VMnFe4 (P-6m2)

This crystal was derived from NbMnFe4 (P-6m2; itself made from Fe2W by substitution) by replacing Nb by V.

Method
PBE: plane-wave DFT (VASP), gave the structure
MACE-MPA-0: machine-learned potential, relaxed for itself

Computing times, on virtual CPUs of a shared server
Method | k-points | One run
PBE (VASP) | 8×8×5 | 3.6 min on 16 CPUs
MACE-MPA-0 | n/a | 1.2 s on 1 CPU
One run is the wall time to compute the 12-atom cell from scratch, at fixed geometry with those k-points, plus any analysis of its bands, orbitals and charges, which differs between methods.

The formation energy's elemental references include antiferromagnetic fcc Mn. The spins were started parallel, and another order may lie lower.

Structure
{"space_group": "P-6m2 (No. 187)", "abc_angstrom": [4.668, 4.668, 7.551], "angles": [90, 90, 120], "sites": [["Mn", "2h", 0.3333, 0.6667, 0.1894], ["Fe", "2i", 0.6667, 0.3333, 0.2576], ["Fe", "3j", 0.3279, 0.1639, 0], ["Fe", "3k", 0.0117, 0.5059, 0.5], ["V", "2g", 0, 0, 0.3086]]}

Stability
At 0 K, MACE-MPA-0 finds no imaginary vibration in a supercell of 48 atoms.

Properties
Property | Method and value
Formation energy (eV/atom) | MACE-MPA-0 gives 0.003
Volume per atom (Å³) | MACE-MPA-0 gives 11.96
Bulk modulus (GPa) | MACE-MPA-0 gives 122

LDA in the program GPAW has no result, as it didn't converge within the allowed steps.